TaRhZn2 (P4mm)

TaRhZn2 was built from TaCuZn2 (P4mm) by replacing Cu by Rh.

We optimised the atoms and lattice with plane-wave r2SCAN in our DFT code, keeping the symmetry. For comparison we relaxed it with the hybrid HSE06 (our DFT code).

Computing times, on virtual CPUs of a shared AMD EPYC server
Method | k-points | One run
r2SCAN (our DFT code) | 12×12×5 | 38 s on 1 CPU
r2SCAN+SOC (our DFT code) | 12×12×5 | 71 s on 1 CPU
HSE12 (our DFT code) | 10×10×4 | 57 s on 2 CPUs
HSE06 (our DFT code) | 10×10×4 | 66 s on 2 CPUs
One run is the wall time to compute the 4-atom cell from scratch, at fixed geometry with those k-points, plus any analysis of its bands, orbitals and charges, which differs between methods.

The plasma energy is the unscreened one, from the bands' slopes on the Fermi surface, which was sampled on a fine grid of its own, and not on the k-mesh. It is not the plasmon's energy, which is shifted by transitions between bands. Among metals that have been measured, Drude fits to optical data mostly come within 10% of such values for simple and noble metals. They are up to about 40% lower for transition metals and their compounds, and lower still for strongly correlated ones. The mean over directions is a root mean square. Spin-orbit coupling can matter with Ta: in tests on metals with 5d elements, it lowered the plasma energy by 5% typically and 17% at most. The resistivity is only the part that phonons cause in a perfect, ordered crystal, by the Boltzmann equation with harmonic phonons and no thermal expansion. In tests, half of 74 compounds measured 1.1 to 2 times r2SCAN's value, or 1.2 to 2.1 times PBEsol's, in part from their defects. A quarter measured more, carbides often several times as much, and a few about a third less than was computed. Spin-orbit coupling is left out, and can matter with Ta: in tests with Ta, W, Re, Ir and Pt, leaving it out put the resistivity 4 to 36% low. The mean over directions is the inverse of the mean conductivity, and is near a polycrystal's value. HSE06 tends to make a metal's bands too wide and its moments too large, so a GGA is often nearer to measurement.

The crystal is tetragonal (P4mm). Its primitive cell in POSCAR format:
TaRhZn2
1.0
2.9836 0 0
0 2.9836 0
0 0 6.6323
Rh Zn Ta
1 2 1
Direct
0.5 0.5 0.25
0 0 0.4887
0.5 0.5 0.7222
0 0 0.0038

Method | Formation energy (eV/atom) | Volume per atom (Å³) | Resistivity from phonons at 300 K (mean over directions), in μΩ cm | Drude plasma energy (mean over directions), in eV
r2SCAN | −0.289 | 14.76 | 45.8 | 2.74
HSE06 | −0.360 | 15.02 | n/a | n/a

It has no band gap in r2SCAN, and the states at the Fermi level are mainly Ta d and Rh d. It has none in HSE12 or HSE06 either. VdW-DF2 in the program VASP disagrees on the volume per atom, giving 16.68 Å³.

At 0 K, r2SCAN finds no imaginary vibration in a supercell of 200 atoms.